Relaxed structures: Mo3CAs

In Mo3CAs, a fraction x of the As atoms was replaced by P. Every composition used one cell of 10 atoms with 2 of these sites, and the atoms and the lattice relaxed.

Mo3CAs (Cmcm), relaxed in r2SCAN+D3(BJ)-ATM:
{"group": "Cmcm", "cell": {"a": 3.123, "b": 10.893, "c": 7.95}, "sites": [["As", "4c", 0, 0.2641, 0.25], ["C", "4a", 0, 0, 0], ["Mo", "4c", 0, 0.0454, 0.75], ["Mo", "8f", 0, 0.375, 0.5568]]}

Mo3CAs (Cmcm), relaxed in HISS:
{"group": "Cmcm", "cell": {"a": 3.079, "b": 10.834, "c": 7.904}, "sites": [["As", "4c", 0, 0.2647, 0.25], ["C", "4a", 0, 0, 0], ["Mo", "4c", 0, 0.0437, 0.75], ["Mo", "8f", 0, 0.375, 0.555]]}

Mo6C2AsP (Amm2), unstable to distortion according to a learned potential, relaxed in PBEsol:
{"group": "Amm2", "cell": {"a": 7.832, "b": 3.125, "c": 10.602}, "sites": [["As", "2b", 0.5, 0, 0.2604], ["C", "4c", 0.2431, 0, 0.9971], ["Mo", "2a", 0, 0, 0.0694], ["Mo", "2b", 0.5, 0, 0.9518], ["Mo", "4c", 0.1865, 0, 0.3666], ["Mo", "4c", 0.3031, 0, 0.6239], ["P", "2a", 0, 0, 0.7434]]}

Mo6C2AsP (Amm2), unstable to distortion according to a learned potential, relaxed in r2SCAN+D3(BJ)-ATM:
{"group": "Amm2", "cell": {"a": 7.842, "b": 3.15, "c": 10.603}, "sites": [["As", "2a", 0, 0, 0.2604], ["C", "4c", 0.2588, 0, 0.9969], ["Mo", "2a", 0, 0, 0.9516], ["Mo", "2b", 0.5, 0, 0.0741], ["Mo", "4c", 0.1957, 0, 0.6231], ["Mo", "4c", 0.314, 0, 0.3648], ["P", "2b", 0.5, 0, 0.7444]]}

Mo6C2AsP (Amm2), unstable to distortion according to a learned potential, relaxed in HSE06:
{"group": "Amm2", "cell": {"a": 7.82, "b": 3.128, "c": 10.575}, "sites": [["As", "2a", 0, 0, 0.2605], ["C", "4c", 0.2583, 0, 0.997], ["Mo", "2a", 0, 0, 0.9516], ["Mo", "2b", 0.5, 0, 0.0733], ["Mo", "4c", 0.196, 0, 0.6227], ["Mo", "4c", 0.3146, 0, 0.3655], ["P", "2b", 0.5, 0, 0.7442]]}

Mo6C2AsP (Amm2), unstable to distortion according to a learned potential, relaxed in HISS:
{"group": "Amm2", "cell": {"a": 7.784, "b": 3.122, "c": 10.495}, "sites": [["As", "2a", 0, 0, 0.2598], ["C", "4c", 0.2603, 0, 0.9968], ["Mo", "2a", 0, 0, 0.9526], ["Mo", "2b", 0.5, 0, 0.0774], ["Mo", "4c", 0.1963, 0, 0.6227], ["Mo", "4c", 0.3129, 0, 0.3628], ["P", "2b", 0.5, 0, 0.7457]]}

Mo3CP (Cmcm), unstable to distortion according to a learned potential, relaxed in PBEsol:
{"group": "Cmcm", "cell": {"a": 3.159, "b": 10.293, "c": 7.727}, "sites": [["C", "4a", 0, 0, 0], ["Mo", "4c", 0, 0.0724, 0.75], ["Mo", "8f", 0, 0.367, 0.5613], ["P", "4c", 0, 0.2534, 0.25]]}

Mo3CP (Cmcm), unstable to distortion according to a learned potential, relaxed in r2SCAN+D3(BJ)-ATM:
{"group": "Cmcm", "cell": {"a": 3.183, "b": 10.287, "c": 7.736}, "sites": [["C", "4a", 0, 0, 0], ["Mo", "4c", 0, 0.0748, 0.75], ["Mo", "8f", 0, 0.3657, 0.5623], ["P", "4c", 0, 0.2532, 0.25]]}

Mo3CP (Cmcm), unstable to distortion according to a learned potential, relaxed in HSE06:
{"group": "Cmcm", "cell": {"a": 3.169, "b": 10.24, "c": 7.705}, "sites": [["C", "4a", 0, 0, 0], ["Mo", "4c", 0, 0.0751, 0.25], ["Mo", "8f", 0, 0.3658, 0.0624], ["P", "4c", 0, 0.2528, 0.75]]}

Mo3CP (Cmcm), unstable to distortion according to a learned potential, relaxed in HISS:
{"group": "Cmcm", "cell": {"a": 3.167, "b": 10.151, "c": 7.67}, "sites": [["C", "4a", 0, 0, 0], ["Mo", "4c", 0, 0.0767, 0.25], ["Mo", "8f", 0, 0.3644, 0.0626], ["P", "4c", 0, 0.2521, 0.75]]}
